Relaxed structures: HfZrGe2O8

Biaxial strain was applied to HfZrGe2O8 in the (100) plane. Positive strain is tensile. Indices refer to the conventional cell of the ordered crystal (P2). The atoms and the rest of the lattice relaxed, so that the only stress is the imposed one.

HfZrGe2O8 (P2), relaxed in r2SCAN (VASP):
{"group": "P2", "cell": {"a": 5.42, "b": 5.447, "c": 5.623, "beta": 118.24}, "sites": [["Ge", "1c", 0.5, 0.5069, 0], ["Ge", "1d", 0.5, 0.7418, 0.5], ["Hf", "1b", 0, 0.2557, 0.5], ["O", "2e", 0.22, 0.2659, 0.9192], ["O", "2e", 0.2213, 0.9863, 0.4243], ["O", "2e", 0.3059, 0.5106, 0.5938], ["O", "2e", 0.3095, 0.7377, 0.0979], ["Zr", "1a", 0, 0.9945, 0]]}

HfZrGe2O8 (P2), relaxed in PBE (SIESTA):
{"group": "P2", "cell": {"a": 5.501, "b": 5.521, "c": 5.772, "beta": 118.26}, "sites": [["Ge", "1c", 0.5, 0.5103, 0], ["Ge", "1d", 0.5, 0.7386, 0.5], ["Hf", "1b", 0, 0.2507, 0.5], ["O", "2e", 0.2141, 0.2644, 0.9128], ["O", "2e", 0.2151, 0.9871, 0.4161], ["O", "2e", 0.3061, 0.5075, 0.5978], ["O", "2e", 0.3082, 0.7415, 0.1004], ["Zr", "1a", 0, 0.9994, 0]]}

HfZrGe2O8 (P2), -1% biaxial strain in the (100) plane, relaxed in r2SCAN (VASP):
{"group": "P2", "cell": {"a": 5.459, "b": 5.393, "c": 5.566, "beta": 117.77}, "sites": [["Ge", "1c", 0.5, 0.5038, 0], ["Ge", "1d", 0.5, 0.7449, 0.5], ["Hf", "1b", 0, 0.2593, 0.5], ["O", "2e", 0.2216, 0.2629, 0.9211], ["O", "2e", 0.2229, 0.9893, 0.4262], ["O", "2e", 0.3052, 0.5132, 0.5936], ["O", "2e", 0.309, 0.7353, 0.0977], ["Zr", "1a", 0, 0.9905, 0]]}

HfZrGe2O8 (P2), -1% biaxial strain in the (100) plane, relaxed in PBEsol (ABINIT):
{"group": "P2", "cell": {"a": 5.457, "b": 5.389, "c": 5.578, "beta": 117.78}, "sites": [["Ge", "1c", 0.5, 0.5047, 0], ["Ge", "1d", 0.5, 0.7442, 0.5], ["Hf", "1b", 0, 0.2576, 0.5], ["O", "2e", 0.22, 0.2623, 0.9198], ["O", "2e", 0.2211, 0.9895, 0.4238], ["O", "2e", 0.3054, 0.5124, 0.5954], ["O", "2e", 0.3083, 0.7365, 0.0986], ["Zr", "1a", 0, 0.9923, 0]]}

HfZrGe2O8 (P2), -1% biaxial strain in the (100) plane, relaxed in PBE (SIESTA):
{"group": "P2", "cell": {"a": 5.539, "b": 5.467, "c": 5.713, "beta": 117.74}, "sites": [["Ge", "1c", 0.5, 0.5068, 0], ["Ge", "1d", 0.5, 0.7421, 0.5], ["Hf", "1b", 0, 0.2547, 0.5], ["O", "2e", 0.2159, 0.2612, 0.9147], ["O", "2e", 0.2169, 0.9903, 0.4179], ["O", "2e", 0.3049, 0.5108, 0.5975], ["O", "2e", 0.3071, 0.7383, 0.1], ["Zr", "1a", 0, 0.9952, 0]]}

HfZrGe2O8 (P2), -0.5% biaxial strain in the (100) plane, relaxed in r2SCAN (VASP):
{"group": "P2", "cell": {"a": 5.44, "b": 5.42, "c": 5.594, "beta": 117.99}, "sites": [["Ge", "1c", 0.5, 0.5054, 0], ["Ge", "1d", 0.5, 0.7433, 0.5], ["Hf", "1b", 0, 0.2575, 0.5], ["O", "2e", 0.2208, 0.2643, 0.9202], ["O", "2e", 0.2222, 0.9879, 0.4253], ["O", "2e", 0.3055, 0.512, 0.5937], ["O", "2e", 0.3092, 0.7364, 0.0978], ["Zr", "1a", 0, 0.9925, 0]]}

HfZrGe2O8 (P2), -0.5% biaxial strain in the (100) plane, relaxed in PBEsol (ABINIT):
{"group": "P2", "cell": {"a": 5.438, "b": 5.416, "c": 5.607, "beta": 118.03}, "sites": [["Ge", "1c", 0.5, 0.5065, 0], ["Ge", "1d", 0.5, 0.7424, 0.5], ["Hf", "1b", 0, 0.2555, 0.5], ["O", "2e", 0.2192, 0.264, 0.9189], ["O", "2e", 0.2203, 0.9879, 0.4229], ["O", "2e", 0.3058, 0.5109, 0.5956], ["O", "2e", 0.3086, 0.7378, 0.0987], ["Zr", "1a", 0, 0.9944, 0]]}

HfZrGe2O8 (P2), -0.5% biaxial strain in the (100) plane, relaxed in PBE (SIESTA):
{"group": "P2", "cell": {"a": 5.521, "b": 5.494, "c": 5.742, "beta": 118.01}, "sites": [["Ge", "1c", 0.5, 0.5087, 0], ["Ge", "1d", 0.5, 0.7403, 0.5], ["Hf", "1b", 0, 0.2526, 0.5], ["O", "2e", 0.215, 0.2628, 0.9138], ["O", "2e", 0.216, 0.9886, 0.4171], ["O", "2e", 0.3054, 0.5091, 0.5976], ["O", "2e", 0.3076, 0.74, 0.1002], ["Zr", "1a", 0, 0.9974, 0]]}

HfZrGe2O8 (P2), +0.5% biaxial strain in the (100) plane, relaxed in r2SCAN (VASP):
{"group": "P2", "cell": {"a": 5.401, "b": 5.474, "c": 5.65, "beta": 118.48}, "sites": [["Ge", "1c", 0.5, 0.5086, 0], ["Ge", "1d", 0.5, 0.7399, 0.5], ["Hf", "1b", 0, 0.2538, 0.5], ["O", "2e", 0.2191, 0.2675, 0.9182], ["O", "2e", 0.2205, 0.9848, 0.4234], ["O", "2e", 0.3062, 0.5094, 0.5939], ["O", "2e", 0.3098, 0.7389, 0.098], ["Zr", "1a", 0, 0.9965, 0]]}

HfZrGe2O8 (P2), +0.5% biaxial strain in the (100) plane, relaxed in PBEsol (ABINIT):
{"group": "P2", "cell": {"a": 5.399, "b": 5.47, "c": 5.657, "beta": 118.43}, "sites": [["Ge", "1b", 0, 0.261, 0.5], ["Ge", "1c", 0.5, 0.4901, 0], ["Hf", "1d", 0.5, 0.7484, 0.5], ["O", "2e", 0.2025, 0.0153, 0.421], ["O", "2e", 0.2104, 0.2595, 0.9009], ["O", "2e", 0.2892, 0.4919, 0.5959], ["O", "2e", 0.3005, 0.7329, 0.0831], ["Zr", "1a", 0, 0.0014, 0]]}

HfZrGe2O8 (P2), +0.5% biaxial strain in the (100) plane, relaxed in PBE (SIESTA):
{"group": "P2", "cell": {"a": 5.482, "b": 5.55, "c": 5.775, "beta": 118.04}, "sites": [["Ge", "1b", 0, 0.263, 0.5], ["Ge", "1c", 0.5, 0.488, 0], ["Hf", "1d", 0.5, 0.7512, 0.5], ["O", "2e", 0.201, 0.0144, 0.4151], ["O", "2e", 0.2082, 0.2569, 0.8994], ["O", "2e", 0.2913, 0.4941, 0.598], ["O", "2e", 0.3014, 0.7341, 0.0882], ["Zr", "1a", 0, 0.9986, 0]]}

HfZrGe2O8 (P2), +1% biaxial strain in the (100) plane, relaxed in r2SCAN (VASP):
{"group": "P2", "cell": {"a": 5.382, "b": 5.502, "c": 5.643, "beta": 118.05}, "sites": [["Ge", "1b", 0, 0.2616, 0.5], ["Ge", "1c", 0.5, 0.4899, 0], ["Hf", "1d", 0.5, 0.7479, 0.5], ["O", "2e", 0.2028, 0.0166, 0.4224], ["O", "2e", 0.212, 0.26, 0.9018], ["O", "2e", 0.2874, 0.4919, 0.594], ["O", "2e", 0.3011, 0.7311, 0.0829], ["Zr", "1a", 0, 0.0016, 0]]}

HfZrGe2O8 (P2), +1% biaxial strain in the (100) plane, relaxed in PBEsol (ABINIT):
{"group": "P2", "cell": {"a": 5.379, "b": 5.498, "c": 5.643, "beta": 117.88}, "sites": [["Ge", "1b", 0, 0.2626, 0.5], ["Ge", "1c", 0.5, 0.4885, 0], ["Hf", "1d", 0.5, 0.7502, 0.5], ["O", "2e", 0.2024, 0.0168, 0.4199], ["O", "2e", 0.2106, 0.2582, 0.9007], ["O", "2e", 0.2888, 0.4933, 0.5961], ["O", "2e", 0.3006, 0.7314, 0.0841], ["Zr", "1a", 0, 0.9995, 0]]}

HfZrGe2O8 (P2), +1% biaxial strain in the (100) plane, relaxed in PBE (SIESTA):
{"group": "P2", "cell": {"a": 5.461, "b": 5.577, "c": 5.763, "beta": 117.49}, "sites": [["Ge", "1b", 0, 0.2644, 0.5], ["Ge", "1c", 0.5, 0.4866, 0], ["Hf", "1d", 0.5, 0.7528, 0.5], ["O", "2e", 0.2009, 0.0157, 0.414], ["O", "2e", 0.2085, 0.2556, 0.8991], ["O", "2e", 0.2909, 0.4955, 0.5983], ["O", "2e", 0.3016, 0.7328, 0.0893], ["Zr", "1a", 0, 0.9969, 0]]}

HfZrGe2O8 (P2), +1% biaxial strain in the (100) plane, other dimensions held, relaxed in r2SCAN (VASP):
{"group": "P2", "cell": {"a": 5.433, "b": 5.502, "c": 5.679, "beta": 118.46}, "sites": [["Ge", "1c", 0.5, 0.5086, 0], ["Ge", "1d", 0.5, 0.7397, 0.5], ["Hf", "1b", 0, 0.2538, 0.5], ["O", "2e", 0.2184, 0.2673, 0.9168], ["O", "2e", 0.2196, 0.9851, 0.4219], ["O", "2e", 0.3065, 0.5093, 0.5949], ["O", "2e", 0.3102, 0.7389, 0.0992], ["Zr", "1a", 0, 0.9966, 0]]}

HfZrGe2O8 (P2), +1% biaxial strain in the (100) plane, other dimensions held, relaxed in PBEsol (ABINIT):
{"group": "P2", "cell": {"a": 5.431, "b": 5.498, "c": 5.689, "beta": 118.48}, "sites": [["Ge", "1b", 0, 0.2613, 0.5], ["Ge", "1c", 0.5, 0.4899, 0], ["Hf", "1d", 0.5, 0.7486, 0.5], ["O", "2e", 0.202, 0.015, 0.4195], ["O", "2e", 0.2095, 0.2593, 0.8996], ["O", "2e", 0.2901, 0.4921, 0.5971], ["O", "2e", 0.3011, 0.7331, 0.0844], ["Zr", "1a", 0, 0.0012, 0]]}

HfZrGe2O8 (P2), +1% biaxial strain in the (100) plane, other dimensions held, relaxed in PBE (SIESTA):
{"group": "P2", "cell": {"a": 5.515, "b": 5.577, "c": 5.805, "beta": 118.08}, "sites": [["Ge", "1b", 0, 0.2635, 0.5], ["Ge", "1c", 0.5, 0.4878, 0], ["Hf", "1d", 0.5, 0.7516, 0.5], ["O", "2e", 0.2007, 0.0139, 0.4137], ["O", "2e", 0.207, 0.2567, 0.8979], ["O", "2e", 0.2924, 0.4944, 0.5993], ["O", "2e", 0.3017, 0.7344, 0.0894], ["Zr", "1a", 0, 0.9981, 0]]}
